Relaxed structures: Ni4AuIn

In Ni4AuIn, one Au atom in 4 was replaced by Zn, Sn or Hg. All runs used one cell of 24 atoms, in which the atoms and the lattice relaxed.

Ni4AuIn (F-43m), not the ground state, relaxed in r2SCAN (our DFT code) (doubtful):
{"group": "F-43m", "cell": {"a": 6.781}, "sites": [["Au", "4a", 0, 0, 0], ["In", "4d", 0.25, 0.25, 0.75], ["Ni", "16e", 0.1252, 0.1252, 0.3748]]}

Ni4AuIn (F-43m), not the ground state, relaxed in PBEsol (our DFT code) (doubtful):
{"group": "F-43m", "cell": {"a": 6.756}, "sites": [["Au", "4a", 0, 0, 0], ["In", "4d", 0.25, 0.25, 0.75], ["Ni", "16e", 0.1252, 0.1252, 0.3748]]}

Ni4AuIn (F-43m), not the ground state, relaxed in rVV10 (VASP) (doubtful):
{"group": "F-43m", "cell": {"a": 6.916}, "sites": [["Au", "4a", 0, 0, 0], ["In", "4d", 0.25, 0.25, 0.75], ["Ni", "16e", 0.1251, 0.1251, 0.3749]]}

Ni4AuIn (F-43m), not the ground state, relaxed in r2SCAN-L (VASP) (doubtful):
{"group": "F-43m", "cell": {"a": 6.835}, "sites": [["Au", "4a", 0, 0, 0], ["In", "4d", 0.25, 0.25, 0.75], ["Ni", "16e", 0.1251, 0.1251, 0.3749]]}

Ni4AuIn (F-43m), not the ground state, relaxed in r2SCAN+SOC (our DFT code) (doubtful):
{"group": "F-43m", "cell": {"a": 6.777}, "sites": [["Au", "4a", 0, 0, 0], ["In", "4d", 0.25, 0.25, 0.75], ["Ni", "16e", 0.1252, 0.1252, 0.3748]]}

Ni4AuIn (F-43m), not the ground state, relaxed in HSE06 (our DFT code) (doubtful):
{"group": "F-43m", "cell": {"a": 6.786}, "sites": [["Au", "4a", 0, 0, 0], ["In", "4d", 0.25, 0.25, 0.75], ["Ni", "16e", 0.1252, 0.1252, 0.3748]]}

Ni4AuIn (F-43m), not the ground state, relaxed in HISS (our DFT code) (doubtful):
{"group": "F-43m", "cell": {"a": 6.757}, "sites": [["Au", "4a", 0, 0, 0], ["In", "4d", 0.25, 0.25, 0.75], ["Ni", "16e", 0.1252, 0.1252, 0.3748]]}

Zn substituting for Au in Ni4AuIn (F-43m), 1 in 4, not the ground state, relaxed in r2SCAN (our DFT code) (doubtful):
{"group": "P-43m", "cell": {"a": 6.767}, "sites": [["Au", "3c", 0, 0.5, 0.5], ["In", "4e", 0.25, 0.25, 0.75], ["Ni", "4e", 0.3742, 0.3742, 0.3742], ["Ni", "12i", 0.1232, 0.1232, 0.3712], ["Zn", "1a", 0, 0, 0]]}

Zn substituting for Au in Ni4AuIn (F-43m), 1 in 4, not the ground state, relaxed in PBEsol (our DFT code) (doubtful):
{"group": "P-43m", "cell": {"a": 6.743}, "sites": [["Au", "3c", 0, 0.5, 0.5], ["In", "4e", 0.25, 0.25, 0.75], ["Ni", "4e", 0.3743, 0.3743, 0.3743], ["Ni", "12i", 0.1234, 0.1234, 0.3716], ["Zn", "1a", 0, 0, 0]]}

Zn substituting for Au in Ni4AuIn (F-43m), 1 in 4, not the ground state, relaxed in rVV10 (VASP) (doubtful):
{"group": "P-43m", "cell": {"a": 6.902}, "sites": [["Au", "3c", 0, 0.5, 0.5], ["In", "4e", 0.25, 0.25, 0.75], ["Ni", "4e", 0.3743, 0.3743, 0.3743], ["Ni", "12i", 0.1231, 0.1231, 0.3711], ["Zn", "1a", 0, 0, 0]]}

Zn substituting for Au in Ni4AuIn (F-43m), 1 in 4, not the ground state, relaxed in r2SCAN-L (VASP) (doubtful):
{"group": "P-43m", "cell": {"a": 6.82}, "sites": [["Au", "3c", 0, 0.5, 0.5], ["In", "4e", 0.2501, 0.2501, 0.7499], ["Ni", "4e", 0.3743, 0.3743, 0.3743], ["Ni", "12i", 0.1231, 0.1231, 0.3711], ["Zn", "1a", 0, 0, 0]]}

Zn substituting for Au in Ni4AuIn (F-43m), 1 in 4, not the ground state, relaxed in r2SCAN+SOC (our DFT code) (doubtful):
{"group": "P-43m", "cell": {"a": 6.763}, "sites": [["Au", "3c", 0, 0.5, 0.5], ["In", "4e", 0.25, 0.25, 0.75], ["Ni", "4e", 0.3742, 0.3742, 0.3742], ["Ni", "12i", 0.1233, 0.1233, 0.3714], ["Zn", "1a", 0, 0, 0]]}

Zn substituting for Au in Ni4AuIn (F-43m), 1 in 4, not the ground state, relaxed in HSE06 (our DFT code) (doubtful):
{"group": "P-43m", "cell": {"a": 6.776}, "sites": [["Au", "3c", 0, 0.5, 0.5], ["In", "4e", 0.2511, 0.2511, 0.7489], ["Ni", "4e", 0.3737, 0.3737, 0.3737], ["Ni", "12i", 0.1224, 0.1224, 0.3702], ["Zn", "1a", 0, 0, 0]]}

Zn substituting for Au in Ni4AuIn (F-43m), 1 in 4, not the ground state, relaxed in HISS (our DFT code) (doubtful):
{"group": "P-43m", "cell": {"a": 6.748}, "sites": [["Au", "3c", 0, 0.5, 0.5], ["In", "4e", 0.2516, 0.2516, 0.7484], ["Ni", "4e", 0.3731, 0.3731, 0.3731], ["Ni", "12i", 0.1216, 0.1216, 0.3691], ["Zn", "1a", 0, 0, 0]]}

Sn substituting for Au in Ni4AuIn (F-43m), 1 in 4, not the ground state, relaxed in r2SCAN (our DFT code) (doubtful):
{"group": "P-43m", "cell": {"a": 6.812}, "sites": [["Au", "3c", 0, 0.5, 0.5], ["In", "4e", 0.2595, 0.2595, 0.7405], ["Ni", "4e", 0.3739, 0.3739, 0.3739], ["Ni", "12i", 0.1232, 0.1232, 0.3717], ["Sn", "1a", 0, 0, 0]]}

Sn substituting for Au in Ni4AuIn (F-43m), 1 in 4, not the ground state, relaxed in PBEsol (our DFT code) (doubtful):
{"group": "P-43m", "cell": {"a": 6.789}, "sites": [["Au", "3c", 0, 0.5, 0.5], ["In", "4e", 0.2594, 0.2594, 0.7406], ["Ni", "4e", 0.374, 0.374, 0.374], ["Ni", "12i", 0.1235, 0.1235, 0.3722], ["Sn", "1a", 0, 0, 0]]}

Sn substituting for Au in Ni4AuIn (F-43m), 1 in 4, not the ground state, relaxed in rVV10 (VASP) (doubtful):
{"group": "P-43m", "cell": {"a": 6.95}, "sites": [["Au", "3c", 0, 0.5, 0.5], ["In", "4e", 0.2595, 0.2595, 0.7405], ["Ni", "4e", 0.374, 0.374, 0.374], ["Ni", "12i", 0.1234, 0.1234, 0.3722], ["Sn", "1a", 0, 0, 0]]}

Sn substituting for Au in Ni4AuIn (F-43m), 1 in 4, not the ground state, relaxed in r2SCAN-L (VASP) (doubtful):
{"group": "P-43m", "cell": {"a": 6.866}, "sites": [["Au", "3c", 0, 0.5, 0.5], ["In", "4e", 0.2596, 0.2596, 0.7404], ["Ni", "4e", 0.3739, 0.3739, 0.3739], ["Ni", "12i", 0.1231, 0.1231, 0.3717], ["Sn", "1a", 0, 0, 0]]}

Sn substituting for Au in Ni4AuIn (F-43m), 1 in 4, not the ground state, relaxed in r2SCAN+SOC (our DFT code) (doubtful):
{"group": "P-43m", "cell": {"a": 6.808}, "sites": [["Au", "3c", 0, 0.5, 0.5], ["In", "4e", 0.2595, 0.2595, 0.7405], ["Ni", "4e", 0.3739, 0.3739, 0.3739], ["Ni", "12i", 0.1233, 0.1233, 0.3719], ["Sn", "1a", 0, 0, 0]]}

Sn substituting for Au in Ni4AuIn (F-43m), 1 in 4, not the ground state, relaxed in HSE06 (our DFT code) (doubtful):
{"group": "P-43m", "cell": {"a": 6.819}, "sites": [["Au", "3c", 0, 0.5, 0.5], ["In", "4e", 0.2605, 0.2605, 0.7395], ["Ni", "4e", 0.3732, 0.3732, 0.3732], ["Ni", "12i", 0.122, 0.122, 0.3703], ["Sn", "1a", 0, 0, 0]]}

Sn substituting for Au in Ni4AuIn (F-43m), 1 in 4, not the ground state, relaxed in HISS (our DFT code) (doubtful):
{"group": "P-43m", "cell": {"a": 6.789}, "sites": [["Au", "3c", 0, 0.5, 0.5], ["In", "4e", 0.2608, 0.2608, 0.7392], ["Ni", "4e", 0.3729, 0.3729, 0.3729], ["Ni", "12i", 0.1213, 0.1213, 0.3693], ["Sn", "1a", 0, 0, 0]]}

Hg substituting for Au in Ni4AuIn (F-43m), 1 in 4, not the ground state, relaxed in r2SCAN (our DFT code) (doubtful):
{"group": "P-43m", "cell": {"a": 6.803}, "sites": [["Au", "3c", 0, 0.5, 0.5], ["Hg", "1a", 0, 0, 0], ["In", "4e", 0.2542, 0.2542, 0.7458], ["Ni", "4e", 0.3747, 0.3747, 0.3747], ["Ni", "12i", 0.1251, 0.1251, 0.3752]]}

Hg substituting for Au in Ni4AuIn (F-43m), 1 in 4, not the ground state, relaxed in PBEsol (our DFT code) (doubtful):
{"group": "P-43m", "cell": {"a": 6.777}, "sites": [["Au", "3c", 0, 0.5, 0.5], ["Hg", "1a", 0, 0, 0], ["In", "4e", 0.254, 0.254, 0.746], ["Ni", "4e", 0.3747, 0.3747, 0.3747], ["Ni", "12i", 0.1252, 0.1252, 0.3752]]}

Hg substituting for Au in Ni4AuIn (F-43m), 1 in 4, not the ground state, relaxed in rVV10 (VASP) (doubtful):
{"group": "P-43m", "cell": {"a": 6.941}, "sites": [["Au", "3c", 0, 0.5, 0.5], ["Hg", "1a", 0, 0, 0], ["In", "4e", 0.2542, 0.2542, 0.7458], ["Ni", "4e", 0.3748, 0.3748, 0.3748], ["Ni", "12i", 0.1252, 0.1252, 0.3755]]}

Hg substituting for Au in Ni4AuIn (F-43m), 1 in 4, not the ground state, relaxed in r2SCAN-L (VASP) (doubtful):
{"group": "P-43m", "cell": {"a": 6.859}, "sites": [["Au", "3c", 0, 0.5, 0.5], ["Hg", "1a", 0, 0, 0], ["In", "4e", 0.2544, 0.2544, 0.7456], ["Ni", "4e", 0.3747, 0.3747, 0.3747], ["Ni", "12i", 0.1251, 0.1251, 0.3754]]}

Hg substituting for Au in Ni4AuIn (F-43m), 1 in 4, not the ground state, relaxed in r2SCAN+SOC (our DFT code) (doubtful):
{"group": "P-43m", "cell": {"a": 6.798}, "sites": [["Au", "3c", 0, 0.5, 0.5], ["Hg", "1a", 0, 0, 0], ["In", "4e", 0.254, 0.254, 0.746], ["Ni", "4e", 0.3747, 0.3747, 0.3747], ["Ni", "12i", 0.1252, 0.1252, 0.3752]]}

Hg substituting for Au in Ni4AuIn (F-43m), 1 in 4, not the ground state, relaxed in HSE06 (our DFT code) (doubtful):
{"group": "P-43m", "cell": {"a": 6.808}, "sites": [["Au", "3c", 0, 0.5, 0.5], ["Hg", "1a", 0, 0, 0], ["In", "4e", 0.2548, 0.2548, 0.7452], ["Ni", "4e", 0.3745, 0.3745, 0.3745], ["Ni", "12i", 0.1247, 0.1247, 0.3746]]}

Hg substituting for Au in Ni4AuIn (F-43m), 1 in 4, not the ground state, relaxed in HISS (our DFT code) (doubtful):
{"group": "P-43m", "cell": {"a": 6.779}, "sites": [["Au", "3c", 0, 0.5, 0.5], ["Hg", "1a", 0, 0, 0], ["In", "4e", 0.2547, 0.2547, 0.7453], ["Ni", "4e", 0.3742, 0.3742, 0.3742], ["Ni", "12i", 0.1242, 0.1242, 0.3739]]}
